Relaxed structures: BaMgZn2Ga2

In BaMgZn2Ga2, one Zn atom in 18 was replaced by Li or Al. All runs used one cell of 54 atoms, in which the atoms and the lattice relaxed.

BaMgZn2Ga2 (P-3m1), relaxed in r2SCAN:
{"group": "P-3m1", "cell": {"a": 4.399, "c": 7.91}, "sites": [["Ba", "1a", 0, 0, 0], ["Ga", "2d", "1/3", "2/3", 0.6982], ["Mg", "1b", 0, 0, 0.5], ["Zn", "2d", "1/3", "2/3", 0.3237]]}

BaMgZn2Ga2 (P-3m1), relaxed in PBEsol:
{"group": "P-3m1", "cell": {"a": 4.383, "c": 7.757}, "sites": [["Ba", "1a", 0, 0, 0], ["Ga", "2d", "1/3", "2/3", 0.7015], ["Mg", "1b", 0, 0, 0.5], ["Zn", "2d", "1/3", "2/3", 0.3207]]}

BaMgZn2Ga2 (P-3m1), relaxed in r2SCAN+SOC:
{"group": "P-3m1", "cell": {"a": 4.399, "c": 7.907}, "sites": [["Ba", "1a", 0, 0, 0], ["Ga", "2d", "1/3", "2/3", 0.6982], ["Mg", "1b", 0, 0, 0.5], ["Zn", "2d", "1/3", "2/3", 0.3237]]}

BaMgZn2Ga2 (P-3m1), relaxed in HSE06:
{"group": "P-3m1", "cell": {"a": 4.457, "c": 7.91}, "sites": [["Ba", "1a", 0, 0, 0], ["Ga", "2d", "1/3", "2/3", 0.7008], ["Mg", "1b", 0, 0, 0.5], ["Zn", "2d", "1/3", "2/3", 0.3212]]}

BaMgZn2Ga2 (P-3m1), relaxed in HSE12s:
{"group": "P-3m1", "cell": {"a": 4.474, "c": 7.924}, "sites": [["Ba", "1a", 0, 0, 0], ["Ga", "2d", "1/3", "2/3", 0.7008], ["Mg", "1b", 0, 0, 0.5], ["Zn", "2d", "1/3", "2/3", 0.3209]]}

Li substituting for Zn in BaMgZn2Ga2 (P-3m1), 1 in 18, relaxed in r2SCAN:
{"group": "R3m", "cell": {"a": 13.238, "c": 23.675}, "sites": [["Ba", "9b", 0.2214, 0.4427, 0.4449], ["Ba", "9b", 0.222, 0.4439, 0.1111], ["Ba", "9b", 0.222, 0.444, 0.7778], ["Ga", "3a", 0, 0, 0.2119], ["Ga", "3a", 0, 0, 0.5417], ["Ga", "3a", 0, 0, 0.877], ["Ga", "9b", 0.1086, 0.5543, 0.3422], ["Ga", "9b", 0.111, 0.222, 0.3435], ["Ga", "9b", 0.111, 0.222, 0.0108], ["Ga", "18c", 0.0004, 0.3335, 0.5457], ["Li", "3a", 0, 0, 0.6618], ["Mg", "9b", 0.221, 0.4419, 0.2779], ["Mg", "9b", 0.2214, 0.1107, 0.9448], ["Mg", "9b", 0.2221, 0.4442, 0.9445], ["Zn", "3a", 0, 0, 0.004], ["Zn", "3a", 0, 0, 0.3366], ["Zn", "9b", 0.1102, 0.2204, 0.5547], ["Zn", "9b", 0.111, 0.222, 0.2188], ["Zn", "9b", 0.1111, 0.2221, 0.8861], ["Zn", "18c", 0.0003, 0.3343, 0.6704]]}

Li substituting for Zn in BaMgZn2Ga2 (P-3m1), 1 in 18, relaxed in PBEsol:
{"group": "R3m", "cell": {"a": 13.182, "c": 23.253}, "sites": [["Ba", "9b", 0.2214, 0.4429, 0.4448], ["Ba", "9b", 0.2219, 0.4438, 0.1111], ["Ba", "9b", 0.222, 0.4441, 0.7779], ["Ga", "3a", 0, 0, 0.2108], ["Ga", "3a", 0, 0, 0.5404], ["Ga", "3a", 0, 0, 0.8759], ["Ga", "9b", 0.1089, 0.5544, 0.343], ["Ga", "9b", 0.111, 0.2219, 0.3446], ["Ga", "9b", 0.111, 0.222, 0.0117], ["Ga", "18c", 0.0005, 0.3335, 0.5447], ["Li", "3a", 0, 0, 0.6631], ["Mg", "9b", 0.2211, 0.4422, 0.2778], ["Mg", "9b", 0.2213, 0.1106, 0.9448], ["Mg", "9b", 0.2222, 0.4444, 0.9446], ["Zn", "3a", 0, 0, 0.0055], ["Zn", "3a", 0, 0, 0.3381], ["Zn", "9b", 0.1103, 0.2205, 0.5533], ["Zn", "9b", 0.1111, 0.2221, 0.8849], ["Zn", "9b", 0.1111, 0.2221, 0.2177], ["Zn", "18c", 0.0002, 0.3342, 0.6716]]}

Li substituting for Zn in BaMgZn2Ga2 (P-3m1), 1 in 18, relaxed in r2SCAN+SOC:
{"group": "R3m", "cell": {"a": 13.237, "c": 23.662}, "sites": [["Ba", "9b", 0.2214, 0.4428, 0.4449], ["Ba", "9b", 0.222, 0.4439, 0.1111], ["Ba", "9b", 0.222, 0.444, 0.7778], ["Ga", "3a", 0, 0, 0.212], ["Ga", "3a", 0, 0, 0.5417], ["Ga", "3a", 0, 0, 0.877], ["Ga", "9b", 0.1086, 0.5543, 0.3421], ["Ga", "9b", 0.111, 0.222, 0.3435], ["Ga", "9b", 0.111, 0.222, 0.0108], ["Ga", "18c", 0.0004, 0.3335, 0.5457], ["Li", "3a", 0, 0, 0.6618], ["Mg", "9b", 0.221, 0.442, 0.2779], ["Mg", "9b", 0.2213, 0.1107, 0.9448], ["Mg", "9b", 0.2221, 0.4442, 0.9445], ["Zn", "3a", 0, 0, 0.0041], ["Zn", "3a", 0, 0, 0.3367], ["Zn", "9b", 0.1102, 0.2204, 0.5547], ["Zn", "9b", 0.111, 0.222, 0.2187], ["Zn", "9b", 0.1111, 0.2221, 0.886], ["Zn", "18c", 0.0003, 0.3343, 0.6704]]}

Li substituting for Zn in BaMgZn2Ga2 (P-3m1), 1 in 18, relaxed in HSE06:
{"group": "R3m", "cell": {"a": 13.402, "c": 23.686}, "sites": [["Ba", "9b", 0.2216, 0.4432, 0.7782], ["Ba", "9b", 0.2219, 0.4439, 0.1111], ["Ba", "9b", 0.222, 0.444, 0.4444], ["Ga", "3a", 0, 0, 0.2095], ["Ga", "3a", 0, 0, 0.5444], ["Ga", "3a", 0, 0, 0.8745], ["Ga", "9b", 0.1094, 0.5547, 0.6758], ["Ga", "9b", 0.111, 0.2219, 0.3451], ["Ga", "9b", 0.111, 0.222, 0.6776], ["Ga", "18c", 0.0004, 0.3335, 0.8782], ["Li", "3a", 0, 0, 0.996], ["Mg", "9b", 0.2214, 0.4428, 0.6113], ["Mg", "9b", 0.2216, 0.1108, 0.2783], ["Mg", "9b", 0.2221, 0.4442, 0.2779], ["Zn", "3a", 0, 0, 0.3384], ["Zn", "3a", 0, 0, 0.671], ["Zn", "9b", 0.1104, 0.2207, 0.8867], ["Zn", "9b", 0.111, 0.222, 0.2187], ["Zn", "9b", 0.111, 0.2221, 0.5513], ["Zn", "18c", 0.0002, 0.3341, 0.0046]]}

Li substituting for Zn in BaMgZn2Ga2 (P-3m1), 1 in 18, relaxed in HSE12s:
{"group": "R3m", "cell": {"a": 13.45, "c": 23.736}, "sites": [["Ba", "9b", 0.2217, 0.4433, 0.7782], ["Ba", "9b", 0.222, 0.444, 0.1112], ["Ba", "9b", 0.222, 0.444, 0.4444], ["Ga", "3a", 0, 0, 0.2095], ["Ga", "3a", 0, 0, 0.5442], ["Ga", "3a", 0, 0, 0.8746], ["Ga", "9b", 0.1094, 0.5547, 0.6759], ["Ga", "9b", 0.111, 0.222, 0.3451], ["Ga", "9b", 0.111, 0.2221, 0.6777], ["Ga", "18c", 0.0004, 0.3335, 0.8781], ["Li", "3a", 0, 0, 0.9962], ["Mg", "9b", 0.2215, 0.4429, 0.6113], ["Mg", "9b", 0.2217, 0.1108, 0.2783], ["Mg", "9b", 0.2221, 0.4443, 0.2779], ["Zn", "3a", 0, 0, 0.3384], ["Zn", "3a", 0, 0, 0.6711], ["Zn", "9b", 0.1104, 0.2208, 0.8864], ["Zn", "9b", 0.111, 0.2221, 0.2186], ["Zn", "9b", 0.1111, 0.2221, 0.5514], ["Zn", "18c", 0.0002, 0.3341, 0.0046]]}

Al substituting for Zn in BaMgZn2Ga2 (P-3m1), 1 in 18, relaxed in r2SCAN:
{"group": "R3m", "cell": {"a": 13.209, "c": 23.76}, "sites": [["Al", "3a", 0, 0, 0.0039], ["Ba", "9b", 0.2217, 0.1108, 0.7782], ["Ba", "9b", 0.2217, 0.1109, 0.4445], ["Ba", "9b", 0.2219, 0.4439, 0.7776], ["Ga", "3a", 0, 0, 0.2115], ["Ga", "3a", 0, 0, 0.5456], ["Ga", "3a", 0, 0, 0.8809], ["Ga", "9b", 0.1083, 0.5541, 0.6787], ["Ga", "9b", 0.1108, 0.2215, 0.6778], ["Ga", "9b", 0.111, 0.2221, 0.3438], ["Ga", "18c", 0.0005, 0.3335, 0.2112], ["Mg", "9b", 0.2203, 0.4405, 0.6102], ["Mg", "9b", 0.2221, 0.111, 0.2776], ["Mg", "9b", 0.2222, 0.4444, 0.2778], ["Zn", "3a", 0, 0, 0.3361], ["Zn", "3a", 0, 0, 0.6698], ["Zn", "9b", 0.1104, 0.5552, 0.552], ["Zn", "9b", 0.1109, 0.2217, 0.5518], ["Zn", "9b", 0.111, 0.222, 0.2187], ["Zn", "18c", 0.0006, 0.3336, 0.3365]]}

Al substituting for Zn in BaMgZn2Ga2 (P-3m1), 1 in 18, relaxed in PBEsol:
{"group": "R3m", "cell": {"a": 13.163, "c": 23.281}, "sites": [["Al", "3a", 0, 0, 0.6727], ["Ba", "9b", 0.2216, 0.1108, 0.4448], ["Ba", "9b", 0.2217, 0.1108, 0.1111], ["Ba", "9b", 0.2219, 0.4437, 0.4443], ["Ga", "3a", 0, 0, 0.2111], ["Ga", "3a", 0, 0, 0.5467], ["Ga", "3a", 0, 0, 0.8765], ["Ga", "9b", 0.1077, 0.5538, 0.3459], ["Ga", "9b", 0.1108, 0.2215, 0.3454], ["Ga", "9b", 0.111, 0.2221, 0.0116], ["Ga", "18c", 0.0005, 0.3335, 0.877], ["Mg", "9b", 0.2203, 0.4407, 0.277], ["Mg", "9b", 0.2217, 0.1109, 0.9442], ["Mg", "9b", 0.2222, 0.1111, 0.2778], ["Zn", "3a", 0, 0, 0.0039], ["Zn", "3a", 0, 0, 0.3375], ["Zn", "9b", 0.1105, 0.5552, 0.2177], ["Zn", "9b", 0.1109, 0.2217, 0.2173], ["Zn", "9b", 0.111, 0.222, 0.8841], ["Zn", "18c", 0.0008, 0.3337, 0.0044]]}

Al substituting for Zn in BaMgZn2Ga2 (P-3m1), 1 in 18, relaxed in r2SCAN+SOC:
{"group": "R3m", "cell": {"a": 13.207, "c": 23.755}, "sites": [["Al", "3a", 0, 0, 0.004], ["Ba", "9b", 0.2216, 0.1108, 0.7782], ["Ba", "9b", 0.2218, 0.1109, 0.4445], ["Ba", "9b", 0.2219, 0.4439, 0.7776], ["Ga", "3a", 0, 0, 0.2114], ["Ga", "3a", 0, 0, 0.5455], ["Ga", "3a", 0, 0, 0.881], ["Ga", "9b", 0.1083, 0.5541, 0.6786], ["Ga", "9b", 0.1108, 0.2216, 0.6778], ["Ga", "9b", 0.1111, 0.2221, 0.3438], ["Ga", "18c", 0.0005, 0.3335, 0.2112], ["Mg", "9b", 0.2203, 0.4405, 0.6102], ["Mg", "9b", 0.2221, 0.111, 0.2776], ["Mg", "9b", 0.2222, 0.4444, 0.2778], ["Zn", "3a", 0, 0, 0.3361], ["Zn", "3a", 0, 0, 0.6697], ["Zn", "9b", 0.1104, 0.5552, 0.552], ["Zn", "9b", 0.1109, 0.2217, 0.5518], ["Zn", "9b", 0.111, 0.222, 0.2187], ["Zn", "18c", 0.0006, 0.3336, 0.3365]]}

Al substituting for Zn in BaMgZn2Ga2 (P-3m1), 1 in 18, relaxed in HSE06:
{"group": "R3m", "cell": {"a": 13.38, "c": 23.734}, "sites": [["Al", "3a", 0, 0, 0.0052], ["Ba", "9b", 0.2216, 0.1108, 0.7783], ["Ba", "9b", 0.2218, 0.1109, 0.4444], ["Ba", "9b", 0.2222, 0.4444, 0.7774], ["Ga", "3a", 0, 0, 0.2105], ["Ga", "3a", 0, 0, 0.5446], ["Ga", "3a", 0, 0, 0.8812], ["Ga", "9b", 0.1092, 0.5546, 0.6795], ["Ga", "9b", 0.1108, 0.2216, 0.6789], ["Ga", "9b", 0.1111, 0.5555, 0.0112], ["Ga", "18c", 0.0004, 0.3335, 0.2103], ["Mg", "9b", 0.2206, 0.4411, 0.6104], ["Mg", "9b", 0.2221, 0.111, 0.2775], ["Mg", "9b", 0.2222, 0.4444, 0.2778], ["Zn", "3a", 0, 0, 0.3367], ["Zn", "3a", 0, 0, 0.6705], ["Zn", "9b", 0.1102, 0.5551, 0.551], ["Zn", "9b", 0.1109, 0.2219, 0.5512], ["Zn", "9b", 0.111, 0.2219, 0.2176], ["Zn", "18c", 0.0004, 0.3335, 0.3373]]}

Al substituting for Zn in BaMgZn2Ga2 (P-3m1), 1 in 18, relaxed in HSE12s:
{"group": "R3m", "cell": {"a": 13.428, "c": 23.777}, "sites": [["Al", "3a", 0, 0, 0.6716], ["Ba", "9b", 0.2215, 0.1108, 0.4449], ["Ba", "9b", 0.2218, 0.1109, 0.1111], ["Ba", "9b", 0.2221, 0.111, 0.7774], ["Ga", "3a", 0, 0, 0.2112], ["Ga", "3a", 0, 0, 0.5479], ["Ga", "3a", 0, 0, 0.8773], ["Ga", "9b", 0.1095, 0.5548, 0.3461], ["Ga", "9b", 0.1108, 0.2216, 0.3455], ["Ga", "9b", 0.1111, 0.5555, 0.678], ["Ga", "18c", 0.0004, 0.3335, 0.877], ["Mg", "9b", 0.2206, 0.4413, 0.2771], ["Mg", "9b", 0.2221, 0.111, 0.9442], ["Mg", "9b", 0.2222, 0.4444, 0.9445], ["Zn", "3a", 0, 0, 0.0035], ["Zn", "3a", 0, 0, 0.3373], ["Zn", "9b", 0.1102, 0.5551, 0.2176], ["Zn", "9b", 0.1109, 0.2219, 0.2177], ["Zn", "9b", 0.111, 0.2219, 0.8842], ["Zn", "18c", 0.0003, 0.3335, 0.0041]]}
